Relaxed structures: ZrSnS4

Sheets with different numbers of (100) layers were taken from layered ZrSnS4, stacked as in the bulk. Indices refer to the conventional cell of the ordered crystal (P21/m). Each sheet stands free in vacuum, and its atoms and in-plane lattice relaxed.

ZrSnS4 (P21/m), relaxed in rVV10 (our DFT code):
{"group": "P2_1/m", "cell": {"a": 5.862, "b": 3.712, "c": 12.983, "beta": 90.88}, "sites": [["S", "2e", 0.2402, 0.75, 0.9519], ["S", "2e", 0.2416, 0.25, 0.7139], ["S", "2e", 0.255, 0.75, 0.4585], ["S", "2e", 0.2681, 0.25, 0.2078], ["Sn", "2e", 0.0031, 0.75, 0.6249], ["Zr", "2e", 0.0328, 0.75, 0.1214]]}

ZrSnS4 (P21/m), relaxed in r2SCAN+D3(BJ) (our DFT code):
{"group": "P2_1/m", "cell": {"a": 5.915, "b": 3.66, "c": 12.76, "beta": 90.66}, "sites": [["S", "2e", 0.2381, 0.75, 0.9533], ["S", "2e", 0.2382, 0.25, 0.7105], ["S", "2e", 0.2464, 0.75, 0.4585], ["S", "2e", 0.2584, 0.25, 0.21], ["Sn", "2e", 0.0016, 0.75, 0.6244], ["Zr", "2e", 0.0237, 0.75, 0.1231]]}

ZrSnS4 (P21/m), relaxed in LDA (CP2K):
{"group": "P2_1/m", "cell": {"a": 5.663, "b": 3.606, "c": 12.581, "beta": 90.9}, "sites": [["S", "2e", 0.2455, 0.75, 0.9509], ["S", "2e", 0.2459, 0.25, 0.7141], ["S", "2e", 0.2583, 0.75, 0.4588], ["S", "2e", 0.2758, 0.25, 0.2084], ["Sn", "2e", 0.0016, 0.75, 0.6254], ["Zr", "2e", 0.0323, 0.75, 0.1216]]}

A sheet of ZrSnS4 (P21/m), 1 layer, relaxed in HSE06+D3 (VASP):
12
Lattice="3.6481 0 0 0 12.7293 0 0 0 16.1429" pbc="T T F"
S 0.912 2.664 6.52
S 2.736 5.823 6.62
S 0.912 9.034 6.678
S 2.736 12.095 6.68
Zr 2.736 1.565 7.9
Sn 0.912 4.782 8.079
Sn 2.736 7.947 8.064
Zr 0.912 11.164 8.242
S 0.912 0.634 9.463
S 2.736 3.695 9.465
S 0.912 6.906 9.523
S 2.736 10.065 9.623

A sheet of ZrSnS4 (P21/m), 1 layer, relaxed in rVV10 (our DFT code):
12
Lattice="3.711 0 0 0 12.9432 0 0 0 16.1429" pbc="T T F"
S 0.928 2.679 6.466
S 2.783 5.92 6.576
S 0.928 9.231 6.669
S 2.783 12.267 6.685
Zr 2.783 1.568 7.831
Sn 0.928 4.857 8.087
Sn 2.783 8.086 8.055
Zr 0.928 11.375 8.312
S 0.928 0.676 9.458
S 2.783 3.712 9.474
S 0.928 7.024 9.567
S 2.783 10.265 9.677

A sheet of ZrSnS4 (P21/m), 1 layer, relaxed in r2SCAN+D3(BJ) (our DFT code):
12
Lattice="3.6663 0 0 0 12.7589 0 0 0 16.1429" pbc="T T F"
S 0.917 2.67 6.525
S 2.75 5.837 6.611
S 0.917 9.055 6.667
S 2.75 12.129 6.676
Zr 2.75 1.569 7.904
Sn 0.917 4.793 8.082
Sn 2.75 7.966 8.061
Zr 0.917 11.19 8.239
S 0.917 0.63 9.467
S 2.75 3.704 9.476
S 0.917 6.922 9.532
S 2.75 10.089 9.618

A sheet of ZrSnS4 (P21/m), 1 layer, relaxed in LDA (CP2K):
12
Lattice="3.6067 0 0 0 12.5458 0 0 0 16.1429" pbc="T T F"
S 0.902 2.617 6.465
S 2.705 5.743 6.607
S 0.902 8.957 6.705
S 2.705 11.855 6.718
Zr 2.705 1.52 7.809
Sn 0.902 4.705 8.082
Sn 2.705 7.84 8.061
Zr 0.902 11.026 8.334
S 0.902 0.69 9.425
S 2.705 3.588 9.437
S 0.902 6.803 9.536
S 2.705 9.929 9.678

A sheet of ZrSnS4 (P21/m), 2 layers, relaxed in HSE06+D3 (VASP):
24
Lattice="3.6465 0 0 0 12.7261 0 0 0 22.0047" pbc="T T F"
S 0.912 2.665 6.403
S 2.735 5.825 6.491
S 0.912 9.039 6.548
S 2.735 12.105 6.557
Zr 2.735 1.572 7.791
Sn 2.735 7.951 7.932
Sn 0.912 4.786 7.95
Zr 0.912 11.167 8.114
S 0.912 0.635 9.347
S 2.735 3.706 9.34
S 0.912 6.913 9.389
S 2.735 10.068 9.491
S 0.912 2.746 12.514
S 2.735 5.901 12.615
S 0.912 9.108 12.664
S 2.735 12.179 12.658
Zr 2.735 1.647 13.89
Sn 0.912 4.863 14.073
Sn 2.735 8.029 14.055
Zr 0.912 11.242 14.214
S 0.912 0.709 15.448
S 2.735 3.775 15.457
S 0.912 6.989 15.514
S 2.735 10.149 15.602

A sheet of ZrSnS4 (P21/m), 2 layers, relaxed in rVV10 (our DFT code):
24
Lattice="3.7135 0 0 0 12.959 0 0 0 22.0047" pbc="T T F"
S 0.928 2.683 6.475
S 2.785 5.928 6.565
S 0.928 9.242 6.646
S 2.785 12.306 6.664
Zr 2.785 1.579 7.848
Sn 2.785 8.102 8.038
Sn 0.928 4.866 8.075
Zr 0.928 11.395 8.273
S 0.928 0.665 9.461
S 2.785 3.731 9.471
S 0.928 7.044 9.552
S 2.785 10.288 9.643
S 0.928 2.76 12.362
S 2.785 6.005 12.452
S 0.928 9.318 12.534
S 2.785 12.384 12.544
Zr 2.785 1.654 13.731
Sn 2.785 8.183 13.929
Sn 0.928 4.947 13.967
Zr 0.928 11.47 14.156
S 0.928 0.743 15.341
S 2.785 3.807 15.359
S 0.928 7.121 15.44
S 2.785 10.366 15.529

A sheet of ZrSnS4 (P21/m), 2 layers, relaxed in r2SCAN+D3(BJ) (our DFT code):
24
Lattice="3.6651 0 0 0 12.7563 0 0 0 22.0047" pbc="T T F"
S 0.916 2.667 6.5
S 2.749 5.839 6.564
S 0.916 9.063 6.623
S 2.749 12.144 6.645
Zr 2.749 1.577 7.892
Sn 0.916 4.796 8.034
Sn 2.749 7.969 8.014
Zr 0.916 11.195 8.199
S 0.916 0.628 9.448
S 2.749 3.72 9.438
S 0.916 6.928 9.482
S 2.749 10.092 9.573
S 0.916 2.753 12.431
S 2.749 5.916 12.523
S 0.916 9.125 12.567
S 2.749 12.216 12.557
Zr 2.749 1.65 13.806
Sn 0.916 4.875 13.991
Sn 2.749 8.048 13.971
Zr 0.916 11.268 14.112
S 0.916 0.701 15.36
S 2.749 3.781 15.381
S 0.916 7.005 15.441
S 2.749 10.178 15.505

A sheet of ZrSnS4 (P21/m), 2 layers, relaxed in LDA (CP2K):
24
Lattice="3.6089 0 0 0 12.5602 0 0 0 22.0047" pbc="T T F"
S 0.902 2.615 6.587
S 2.707 5.75 6.704
S 0.902 8.961 6.784
S 2.707 11.904 6.796
Zr 2.707 1.531 7.949
Sn 0.902 4.711 8.175
Sn 2.707 7.855 8.152
Zr 0.902 11.043 8.386
S 0.902 0.667 9.542
S 2.707 3.61 9.549
S 0.902 6.822 9.63
S 2.707 9.963 9.748
S 0.902 2.684 12.257
S 2.707 5.825 12.375
S 0.902 9.037 12.456
S 2.707 11.98 12.462
Zr 2.707 1.604 13.618
Sn 2.707 7.936 13.83
Sn 0.902 4.792 13.853
Zr 0.902 11.116 14.056
S 0.902 0.743 15.209
S 2.707 3.686 15.221
S 0.902 6.897 15.301
S 2.707 10.032 15.417
